Relaxed structures: Sr2ZrTiO6

The crystal structure of Sr2ZrTiO6 was changed from P4/mmm to P4mm or I4/m. The composition was held, and the atoms and the lattice relaxed within each structure's symmetry.

Sr2ZrTiO6 (P4/mmm), unstable to distortion according to a learned potential, relaxed in PBEsol (GPAW):
{"group": "P4/mmm", "cell": {"a": 4.03, "c": 7.998}, "sites": [["O", "2e", 0, 0.5, 0.5], ["O", "2f", 0, 0.5, 0], ["O", "2h", 0.5, 0.5, 0.2391], ["Sr", "2g", 0, 0, 0.2367], ["Ti", "1c", 0.5, 0.5, 0], ["Zr", "1d", 0.5, 0.5, 0.5]]}
